Relaxed structures: Zn2SiO4

One point defect at a time was put into Zn2SiO4: Si vacancy; Zn vacancy; Si interstitial. The perfect cell has 28 atoms. Its lattice was held, and the atoms relaxed.

A neutral Si vacancy in Zn2SiO4 (I-42d), 28-atom cell, spin-polarized, relaxed in r2SCAN:
{"group": "P-4", "cell": {"a": 7.013, "c": 6.441}, "sites": [["O", "4h", 0.0087, 0.2362, 0.3667], ["O", "4h", 0.0102, 0.6964, 0.8864], ["O", "4h", 0.1944, 0.4863, 0.6075], ["O", "4h", 0.3067, 0.4928, 0.1414], ["Si", "1c", 0.5, 0.5, 0], ["Si", "2g", 0, 0.5, 0.7482], ["Zn", "4h", 0.164, 0.2537, 0.1217], ["Zn", "4h", 0.2467, 0.667, 0.3784]]}

A neutral Si vacancy in Zn2SiO4 (I-42d), 28-atom cell, spin-polarized, relaxed in r2SCAN+rVV10:
{"group": "P-4", "cell": {"a": 6.992, "c": 6.424}, "sites": [["O", "4h", 0.009, 0.6975, 0.8868], ["O", "4h", 0.0118, 0.2359, 0.3707], ["O", "4h", 0.1952, 0.4878, 0.6085], ["O", "4h", 0.3055, 0.4949, 0.1411], ["Si", "1c", 0.5, 0.5, 0], ["Si", "2g", 0, 0.5, 0.7491], ["Zn", "4h", 0.1646, 0.2539, 0.123], ["Zn", "4h", 0.2456, 0.6694, 0.379]]}

A neutral Zn vacancy in Zn2SiO4 (I-42d), 28-atom cell, spin-polarized, relaxed in r2SCAN:
27
Lattice="0 0 -6.441 0 7.013 0 7.013 0 0" pbc="T T T"
O 2.18 0.112 -5.801
O 4.883 6.893 -5.745
Zn 1.068 1.764 -5.603
O 4.868 3.679 -5.634
Zn 5.938 5.223 -5.58
O 2.169 3.398 -5.523
Si 3.517 0.019 -4.852
O 0.011 1.353 -4.099
O 0.118 5.668 -4.114
O 3.496 1.353 -3.952
Zn 1.753 4.585 -4.026
O 3.388 5.668 -3.938
Si 7.003 0.019 -3.199
O 1.337 3.398 -2.528
Zn 4.582 5.223 -2.472
Zn 2.438 1.764 -2.449
O 5.651 3.679 -2.418
O 1.326 0.112 -2.25
O 5.636 6.893 -2.306
Si 0 3.502 -1.579
O 3.334 4.826 -0.998
O 3.585 2.127 -0.916
Zn 5.26 1.116 -0.805
Zn 1.753 5.929 -0.805
O 6.935 2.127 -0.694
O 0.173 4.826 -0.612
Si 3.506 3.502 -0.031

A neutral Zn vacancy in Zn2SiO4 (I-42d), 28-atom cell, spin-polarized, relaxed in r2SCAN+rVV10:
27
Lattice="0 0 -6.4237 0 6.9922 0 6.9922 0 0" pbc="T T T"
O 2.166 0.109 -5.78
O 4.874 6.871 -5.731
Zn 1.06 1.76 -5.583
O 4.86 3.649 -5.607
Zn 5.916 5.199 -5.563
O 2.149 3.397 -5.512
Si 3.509 0.026 -4.838
O 0.001 1.369 -4.078
O 0.116 5.655 -4.107
O 3.495 1.369 -3.951
Zn 1.748 4.579 -4.015
O 3.38 5.655 -3.922
Si 6.98 0.026 -3.191
O 1.347 3.397 -2.518
Zn 4.572 5.199 -2.467
Zn 2.436 1.76 -2.447
O 5.629 3.649 -2.422
O 5.615 6.871 -2.298
O 1.33 0.109 -2.249
Si 0 3.487 -1.583
O 3.336 4.816 -0.985
O 3.568 2.111 -0.906
Zn 5.244 1.113 -0.803
Zn 1.748 5.908 -0.803
O 6.921 2.111 -0.7
O 0.16 4.816 -0.621
Si 3.496 3.487 -0.023

A neutral Si interstitial in Zn2SiO4 (I-42d), 28-atom cell, relaxed in r2SCAN:
29
Lattice="0 0 -6.441 0 7.013 0 7.013 0 0" pbc="T T T"
O 1.952 3.24 -5.978
O 4.453 3.653 -5.908
O 2.345 0.021 -5.813
Zn 1.156 1.496 -5.78
O 5.011 6.764 -5.8
Zn 6.005 5.105 -5.298
Si 3.684 0.027 -4.922
Si 4.125 3.184 -4.328
O 3.686 1.537 -4.239
O 0.279 1.246 -4.067
O 0.411 5.55 -3.964
Zn 6.402 2.985 -3.76
Zn 2.169 4.481 -3.667
O 3.512 5.992 -3.739
Si 0.168 6.928 -3.133
Zn 2.274 1.704 -2.688
O 1.013 3.252 -2.402
O 5.745 6.927 -2.378
Zn 4.696 5.326 -2.34
O 1.369 0.12 -2.071
O 5.528 3.65 -1.984
O 3.087 4.731 -1.392
O 3.534 1.972 -1.248
Si 6.918 3.478 -1.19
Zn 5.192 1.02 -0.886
Zn 1.701 5.848 -0.686
Si 3.225 3.382 -0.51
O 6.707 2.083 -0.393
O 0.082 4.888 -0.416

A neutral Si interstitial in Zn2SiO4 (I-42d), 28-atom cell, relaxed in PBEsol:
29
Lattice="0 0 -6.4269 0 7.0193 0 7.0193 0 0" pbc="T T T"
O 1.979 3.299 -5.886
O 2.317 0.032 -5.798
O 4.503 3.638 -5.85
O 5.009 6.775 -5.812
Zn 1.185 1.543 -5.73
Zn 5.984 5.113 -5.311
Si 3.677 0.01 -4.925
Si 4.13 3.167 -4.257
O 3.689 1.501 -4.184
O 0.225 1.253 -4.08
O 0.389 5.548 -3.987
Zn 2.112 4.456 -3.786
O 3.514 5.911 -3.789
Zn 6.407 2.997 -3.749
Si 0.154 6.934 -3.146
Zn 2.286 1.736 -2.651
O 1.022 3.277 -2.419
Zn 4.692 5.309 -2.367
O 5.739 6.914 -2.365
O 1.393 0.123 -2.116
O 5.505 3.632 -1.948
O 3.121 4.765 -1.342
O 3.522 1.967 -1.183
Si 6.932 3.488 -1.192
Zn 5.214 1.035 -0.887
Zn 1.704 5.877 -0.717
Si 3.255 3.409 -0.468
O 6.76 2.07 -0.411
O 0.097 4.905 -0.423

A neutral Si interstitial in Zn2SiO4 (I-42d), 28-atom cell, relaxed in r2SCAN+rVV10:
29
Lattice="0 0 -6.4237 0 6.9922 0 6.9922 0 0" pbc="T T T"
O 1.921 3.243 -5.968
O 4.431 3.645 -5.908
O 2.352 0.013 -5.794
Zn 1.159 1.478 -5.79
O 5.014 6.738 -5.774
Zn 5.996 5.077 -5.268
Si 3.687 0.029 -4.899
Si 4.123 3.194 -4.324
O 3.691 1.547 -4.232
O 0.308 1.247 -4.057
O 0.431 5.535 -3.947
Zn 6.409 2.983 -3.771
O 3.499 5.997 -3.701
Zn 2.176 4.475 -3.636
Si 0.175 6.912 -3.118
Zn 2.269 1.69 -2.701
O 1.011 3.239 -2.391
O 5.721 6.918 -2.387
Zn 4.693 5.309 -2.319
O 1.355 0.129 -2.036
O 5.498 3.611 -1.998
O 3.068 4.715 -1.403
O 3.504 1.952 -1.241
Si 6.886 3.46 -1.189
Zn 5.164 1.011 -0.885
Zn 1.687 5.819 -0.669
Si 3.197 3.368 -0.516
O 6.67 2.074 -0.379
O 0.049 4.885 -0.436
